Relaxed structures: TaW

Films of TaW with (010) faces were cut to different thicknesses. Each has the bulk's composition, and bare surfaces. Indices refer to the conventional cell of the ordered crystal (Cmm2). On the cubic axes of the simpler crystal in which Ta and W aren't told apart, (010) is of the type {110}. The in-plane lattice was held at the bulk's, and all atoms relaxed.

TaW (Cmm2), relaxed in PBEsol (Quantum ESPRESSO):
{"group": "Cmm2", "cell": {"a": 3.196, "b": 4.579, "c": 13.555}, "sites": [["Ta", "2a", 0, 0, 0.3314], ["Ta", "2a", 0, 0, 0.6634], ["Ta", "2b", 0, 0.5, 0.8381], ["W", "2a", 0, 0, 0.0048], ["W", "2b", 0, 0.5, 0.1645], ["W", "2b", 0, 0.5, 0.4978]]}

The (010) surface of TaW (Cmm2), 4.6 Å film, relaxed in PBEsol (Quantum ESPRESSO):
12
Lattice="3.1962 0 0 0 13.5545 0 0 0 15.2905" pbc="T T F"
Ta 1.598 4.523 6.498
Ta 1.598 8.998 6.518
Ta 0 11.322 6.515
W 0 6.767 6.645
W 1.598 13.552 6.65
W 0 2.279 6.654
W 1.598 2.279 8.636
W 1.598 6.767 8.646
W 0 13.552 8.641
Ta 0 4.523 8.792
Ta 0 8.998 8.772
Ta 1.598 11.322 8.775

The (010) surface of TaW (Cmm2), 6.9 Å film, relaxed in PBEsol (Quantum ESPRESSO):
18
Lattice="3.1962 0 0 0 13.5545 0 0 0 17.5809" pbc="T T F"
Ta 1.598 4.504 6.473
Ta 1.598 8.962 6.484
Ta 0 11.374 6.492
W 1.598 0.057 6.617
W 0 2.228 6.625
W 0 6.759 6.608
W 0 0.026 8.79
W 1.598 2.259 8.79
Ta 0 4.507 8.79
W 1.598 6.757 8.79
Ta 0 9.014 8.79
Ta 1.598 11.327 8.79
W 1.598 0.057 10.963
W 0 2.228 10.956
W 0 6.759 10.973
Ta 1.598 4.504 11.108
Ta 1.598 8.962 11.097
Ta 0 11.374 11.089

The (010) surface of TaW (Cmm2), 9.2 Å film, relaxed in PBEsol (Quantum ESPRESSO):
24
Lattice="3.1962 0 0 0 13.5545 0 0 0 19.8714" pbc="T T F"
Ta 1.598 4.489 6.483
Ta 1.598 8.963 6.488
Ta 0 11.394 6.496
W 1.598 0.068 6.617
W 0 2.218 6.637
W 0 6.751 6.65
W 0 0.041 8.803
W 1.598 2.241 8.803
Ta 0 4.497 8.778
W 1.598 6.755 8.797
Ta 0 9.015 8.771
Ta 1.598 11.341 8.772
W 1.598 0.041 11.068
W 0 2.241 11.069
Ta 1.598 4.497 11.094
W 0 6.755 11.075
Ta 1.598 9.015 11.101
Ta 0 11.341 11.1
W 1.598 2.218 13.234
W 1.598 6.751 13.221
W 0 0.068 13.254
Ta 0 4.489 13.388
Ta 0 8.963 13.383
Ta 1.598 11.394 13.375
